YAl2Sc4N7 (C2/m)

YAl2Sc4N7 was derived from Y3Sc4N7 (C2/m; itself made from ScN by substitution) by replacing 66.7% of the Y by Al in an ordered pattern.

Method
PBE: plane-wave DFT (VASP), gave the structure
PET-OMAD-S: machine-learned potential, relaxed for itself

Computing times, on virtual CPUs of a shared server
Method | k-points | One run
PBE (VASP) | 8×8×3 | 3.4 min on 4 CPUs
TPSS (VASP) | 8×8×3 | 6.1 min on 8 CPUs
PET-OMAD-S | n/a | under 1 s on 1 CPU
One run is the wall time to compute the 14-atom cell from scratch, at fixed geometry with those k-points, plus any analysis of its bands, orbitals and charges, which differs between methods.

Properties
Property | PBE | PET-OMAD-S
Band gap (eV) | 0.42 | n/a
Formation energy (eV/atom) | −1.541 | −1.720
Volume per atom (Å³) | 11.24 | 10.88
Bulk modulus (GPa) | n/a | 198
Harmonic-mean electron mass (m_e) | 0.305 | n/a
Harmonic-mean hole mass (m_e) | 0.39 | n/a

In PBE the gap is indirect; the valence edge is mainly N p; the conduction edge is mainly Sc d and Y d.

Stability
At 0 K, PET-OMAD-S finds no imaginary vibration in a supercell of 56 atoms. Its PBE energy of mixing from Y3Sc4N7 and Al3Sc4N7 in the C2/m structure is +71 meV/atom.

Structure
The crystal is monoclinic, C2/m (No. 12), with a = 10.467 Å, b = 3.151 Å, c = 9.608 Å, β = 96.4°. Its sites are N 4i (0.0618, 0, 0.771), 2d (0, 1/2, 1/2), 4i (0.6518, 0, 0.081), 4i (0.2054, 0, 0.356); Sc 4i (0.1421, 0, 0.569), 4i (0.2855, 0, 0.151); Y 2a (0, 0, 0); Al 4i (0.5707, 0, 0.294). Y has 6 N at 2.31 to 2.36 Å; Sc has 6 N at 2.16 to 2.40 Å; Al has 6 N at 2.14 to 2.30 Å.